Crystal record: Sr5Co2Cr3O14 (P1)

The starting structure is that of Ba5Cr5O14 (C2/m), with the Cr on one of its sites replaced by Co, and Ba replaced by Sr.

Method
VASP relaxed the atoms and the lattice in PBE+U, with PBE PAW potentials (O, Cr_pv, Co, Sr_sv), a 520 eV cutoff, Gaussian smearing of 0.05 eV, U = 3.7 eV on Cr d, U = 3.32 eV on Co d and 5×5×2 k-points along the computed cell's own vectors. r2SCAN was run once at that geometry, with no U, from the same starting spins. Its potential for Cr has the 3p shell in the core. The spins are collinear and spin–orbit coupling is left out, so no moment has an orbital part. An atom's moment is the part within a sphere round it, so the atoms' moments needn't add up to the cell's. In a test, such moments on V to Ni lay typically 0.2 to 0.4 μB from measured ordered moments. In a test, a search of spin orders like the one below ended with antiparallel spins for three in four known antiferromagnets, and with parallel ones for seven in eight ferromagnets.

Computing times, on virtual CPUs of a shared Intel Xeon server
Method | k-points | Work | Runs | Total CPU time
PBE+U (VASP) | 5×5×2 | 1 cell of 24 atoms, relaxed | 38 | 40 h
r2SCAN (VASP) | 5×5×2 | 1 cell of 24 atoms, fixed geometry | 1 | 11 h
A total includes any relaxation, mostly from another method's geometry, and further runs for band edges, spin states, other properties or references, whose cells and meshes can differ.

The PBE+U formation energy is against the pure elements, each relaxed by the same method but with no U on Cr or Co. It includes the fitted corrections of Wang et al. (2021) that the Materials Project uses: −0.687 eV for each O, −1.999 eV for each Cr and −1.638 eV for each Co. In a test on known compounds, such values lay typically 0.05 eV per atom from measured enthalpies, and over 0.18 in one case of ten. It doesn't show whether the crystal is stable against other compounds.

Structure
The crystal is triclinic (P1). Its 24-atom cell in JSON:
{"lattice_angstrom": [[4.8855, -2.8356, 0.0395], [4.8871, 2.8385, 0.0459], [0.0514, 0.0132, 11.6136]], "species": ["O", "O", "O", "O", "O", "O", "O", "O", "O", "O", "O", "O", "O", "O", "Cr", "Cr", "Cr", "Co", "Co", "Sr", "Sr", "Sr", "Sr", "Sr"], "fractional": [[0.3929, 0.3136, 0.0173], [0.7143, 0.6827, 0.9816], [0.0991, 0.2078, 0.826], [0.186, 0.6834, 0.821], [0.6424, 0.1368, 0.7932], [0.8546, 0.7859, 0.204], [0.7849, 0.3202, 0.1827], [0.303, 0.8707, 0.1716], [0.1222, 0.1904, 0.3927], [0.2058, 0.6935, 0.3981], [0.6944, 0.116, 0.3995], [0.9032, 0.8003, 0.6015], [0.8248, 0.3062, 0.5992], [0.3216, 0.8865, 0.6075], [0.0056, 0.0002, 0.7174], [0.9959, 0.9992, 0.2824], [0.0121, 0.9975, 0.5], [0.3241, 0.3338, 0.8709], [0.6572, 0.6648, 0.128], [0.9372, 0.0009, 0.9997], [0.3323, 0.333, 0.231], [0.6679, 0.6641, 0.7684], [0.3511, 0.326, 0.5711], [0.6813, 0.6647, 0.4276]]}

Spin moments in μB, in the same order of atoms:
PBE+U: 0.50 0.50 0.27 0.27 0.29 0.29 0.28 0.28 0.01 0.01 0.04 0.01 0.00 0.03 −2.70 −2.70 1.95 3.11 3.11 0.01 0.01 0.01 0.00 0.00
r2SCAN: 0.52 0.52 0.26 0.26 0.28 0.28 0.26 0.27 0.01 0.01 0.04 0.00 0.00 0.04 −2.51 −2.50 1.85 3.04 3.05 0.00 0.00 0.00 0.00 0.00

Results
Property | Method and value
Net spin moment of the 24-atom cell | PBE+U gives 6.00 μB, r2SCAN gives 6.00 μB
Formation energy | PBE+U gives −2.432 eV/atom
Volume | PBE+U gives 13.42 Å³ per atom

In PBE+U the state given has antiparallel spins that don't cancel, and a gap at the computed k-points. Its spins started with sizes of 4 μB on Cr and 0.6 μB on Co. The crystal was first relaxed from a start with parallel spins, and two other patterns of signs were then tried at that geometry. The lower lay 337 meV per atom of Co or Cr below the first state, so it was relaxed in its turn and was taken further. The first had parallel spins, with a net moment of 10.00 μB for this cell. An order that wasn't tried may lie lower. While the symmetry was kept, the lowest of these states had partly filled d levels and no gap. So it was relaxed again with no symmetry, which lets the d orbitals fill otherwise. That lowered it by 24 meV per atom, and gave the structure and values here. The orders weren't compared again. Any distortions of under 0.02 Å were then averaged out. The crystal started in the space group C2/m and ended in P1. That change may belong to this one state at 0 K, and need not be seen in a sample.